Fe3Pt2Mn (P4/mmm)

Fe3Pt2Mn was built from Co3Pt2Pd (P4/mmm; itself made from CoPt by substitution) by replacing Pd by Mn, then replacing Co by Fe.

Structure relaxed by PBEsol in the program VASP. Relaxed separately: the machine-learned potential PET-OMat-S.

Computing times, on virtual CPUs of a shared server
Method | k-points | One run
PBEsol (VASP) | 14×14×4 | 2.9 min on 12 CPUs
PET-OMat-S | n/a | under 1 s on 1 CPU
One run is the wall time to compute the 6-atom cell from scratch, at fixed geometry with those k-points, plus any analysis of its bands, orbitals and charges, which differs between methods.

The density of states is a broadened average over interpolated bands, and can be 20% or more from the value at the Fermi level itself. The formation energy's elemental references include antiferromagnetic fcc Mn. The spins were started parallel, and another order may lie lower.

Property | PBEsol | PET-OMat-S
Formation energy (eV/atom) | −0.010 | −0.106
Spin moment per atom (μB) | 2.02 | n/a
Volume per atom (Å³) | 13.02 | 12.77
Bulk modulus (GPa) | n/a | 229
Density of states at E_F (states/eV per atom) | 0.83 | n/a

It has no band gap in PBEsol, and the states at the Fermi level are mainly Fe d and Mn d. In Quantum ESPRESSO, PBEsol gives a spin moment per atom of 1.65 μB and a density of states at E_F of 1.42 states/eV per atom.

At 0 K, PET-OMat-S finds no imaginary vibration at the zone centre.

The crystal is tetragonal (P4/mmm). Its primitive cell in JSON:
{"lattice_angstrom": [[1.9082, 0.0, 1.9082], [1.9082, 0.0, -1.9082], [0.0, 10.7307, 0.0]], "species": ["Fe", "Fe", "Fe", "Mn", "Pt", "Pt"], "fractional": [[0.0, 0.0, 0.0], [0.0, 0.0, 0.3423], [0.0, 0.0, 0.6577], [0.5, 0.5, 0.5], [0.5, 0.5, 0.1743], [0.5, 0.5, 0.8257]]}